Relaxed structures: LaLuSc2O6

In LaLuSc2O6, every Sc atom was replaced by Ti, Ga, Y or In. Each began in the structure of LaLuSc2O6, and the atoms and the lattice relaxed within its symmetry.

LaLuGa2O6 (I-42m), unstable to distortion according to a learned potential, relaxed in PBEsol:
{"group": "I-42m", "cell": {"a": 5.372, "c": 7.718}, "sites": [["Ga", "4d", 0, 0.5, 0.25], ["La", "2a", 0, 0, 0], ["Lu", "2b", 0, 0, 0.5], ["O", "4c", 0, 0.5, 0], ["O", "8i", 0.1823, 0.1823, 0.7312]]}

LaLuY2O6 (I-42m), unstable to distortion according to a learned potential, relaxed in PBEsol:
{"group": "I-42m", "cell": {"a": 5.862, "c": 8.396}, "sites": [["La", "2a", 0, 0, 0], ["Lu", "2b", 0, 0, 0.5], ["O", "4c", 0, 0.5, 0], ["O", "8i", 0.1544, 0.1544, 0.7257], ["Y", "4d", 0, 0.5, 0.25]]}

LaLuIn2O6 (I-42m), unstable to distortion according to a learned potential, relaxed in PBEsol:
{"group": "I-42m", "cell": {"a": 5.725, "c": 8.116}, "sites": [["In", "4d", 0, 0.5, 0.25], ["La", "2a", 0, 0, 0], ["Lu", "2b", 0, 0, 0.5], ["O", "4c", 0, 0.5, 0], ["O", "8i", 0.1612, 0.1612, 0.7284]]}

LaLuIn2O6 (I-42m), held on the lattice of LaLuSc2O6, relaxed in r2SCAN:
{"group": "I-42m", "cell": {"a": 5.609, "c": 8.016}, "sites": [["In", "4d", 0, 0.5, 0.25], ["La", "2a", 0, 0, 0], ["Lu", "2b", 0, 0, 0.5], ["O", "4c", 0, 0.5, 0], ["O", "8i", 0.1629, 0.1629, 0.7278]]}

LaLuIn2O6 (I-42m), held on the lattice of LaLuSc2O6, relaxed in PBEsol:
{"group": "I-42m", "cell": {"a": 5.573, "c": 7.983}, "sites": [["In", "4d", 0, 0.5, 0.25], ["La", "2a", 0, 0, 0], ["Lu", "2b", 0, 0, 0.5], ["O", "4c", 0, 0.5, 0], ["O", "8i", 0.1613, 0.1613, 0.7285]]}
